Crystal record: Ni2PBr (R3m)

This crystal was built from Cu2PBr (R3m; itself made from CdS by substitution) by replacing Cu by Ni.

PBE: plane-wave DFT (VASP), gave the structure
SevenNet-l3i5: machine-learned potential, relaxed for itself
MS2: meta-GGA DFT (GPAW), at the PBE geometry

Computing times, on virtual CPUs of a shared server
Method | k-points | One run
PBE (VASP) | 12×12×12 | not given
MS2 (GPAW) | 12×12×12 | 36 min on 8 CPUs
SevenNet-l3i5 | n/a | under 1 s on 1 CPU
One run is the wall time to compute the 4-atom cell from scratch, at fixed geometry with those k-points, plus any analysis of its bands, orbitals and charges, which differs between methods.

A machine-learned potential finds that this structure, once disturbed, distorts and gains at least 215 meV per atom. The density of states is a broadened average over interpolated bands, and can be 20% or more from the value at the Fermi level itself. The formation energy's elemental references include the Br2 molecule and orthorhombic P. Bulk Ni2PBr was computed with parallel spins. At its relaxed geometry under PBE, the lower of two antiparallel starts ends within 15 meV per magnetic atom, so the true order is left open.

Property | Method and value
Formation energy (eV/atom) | PBE gives −0.051, SevenNet-l3i5 gives −0.124
Spin moment per atom (μB) | PBE gives 0.11, MS2 gives 0.27
Volume per atom (Å³) | PBE gives 18.43, SevenNet-l3i5 gives 18.11
Density of states at E_F (states/eV per atom) | PBE gives 1.06, MS2 gives 0.98

It has no band gap in PBE, and the states at the Fermi level are mainly Ni d. Local-orbital PBEsol in the program CP2K has no result, as it didn't converge within the allowed steps.

At 0 K, SevenNet-l3i5 finds it unstable against strain.

data_Ni2PBr
_symmetry_space_group_name_H-M 'R3m'
_symmetry_Int_Tables_number 160
_cell_length_a 3.602
_cell_length_b 3.602
_cell_length_c 19.687
_cell_angle_alpha 90
_cell_angle_beta 90
_cell_angle_gamma 120
loop_
_atom_site_label
_atom_site_fract_x
_atom_site_fract_y
_atom_site_fract_z
P1 0 0 0.3777
Ni1 0 0 0.0073
Ni2 0 0 0.4846
Br1 0 0 0.8805